Computed properties of Hf2ZrCBN (Pc)

Hf2ZrCBN was derived from Hf2ZrCN2 (P3m1; itself made from HfN by substitution) by making a 2 + 2 superlattice of N and B (11-20) planes.

Structure relaxed by PBEsol in the program VASP. Relaxed separately: the machine-learned potential PET-OMat-S.

Computing times, on virtual CPUs of a shared server
Method | k-points | One run
PBEsol (VASP) | 6×5×4 | 2.9 min on 12 CPUs
PET-OMat-S | n/a | under 1 s on 1 CPU
One run is the wall time to compute the 24-atom cell from scratch, at fixed geometry with those k-points, plus any analysis of its bands, orbitals and charges, which differs between methods.

The density of states is a broadened average over interpolated bands, and can be 20% or more from the value at the Fermi level itself. The formation energy's elemental references include diamond-cubic C.

The crystal is monoclinic, Pc (No. 7), with a = 8.022 Å, b = 6.602 Å, c = 5.682 Å, β = 90.2°. Its sites are C 2a (0.497, 0.127, 0.500), 2a (0.496, 0.623, 0.499); B 2a (0.835, 0.127, 0.834), 2a (0.167, 0.127, 0.166); N 2a (0.841, 0.379, 0.334), 2a (0.165, 0.621, 0.166); Zr 2a (0.662, 0.128, 0.170), 2a (0.665, 0.622, 0.164); Hf 2a (0.001, 0.137, 0.500), 2a (0.001, 0.381, 0.001), 2a (0.337, 0.129, 0.829), 2a (0.334, 0.378, 0.335).

At 0 K, PET-OMat-S finds no imaginary vibration at the zone centre.

Method | Formation energy (eV/atom) | Volume per atom (Å³) | Bulk modulus (GPa) | Density of states within 0.4 eV of E_F (states/eV per atom)
PBEsol | −1.206 | 12.54 | n/a | 0.21
PET-OMat-S | −1.143 | 12.90 | 210 | n/a

It has no band gap in PBEsol.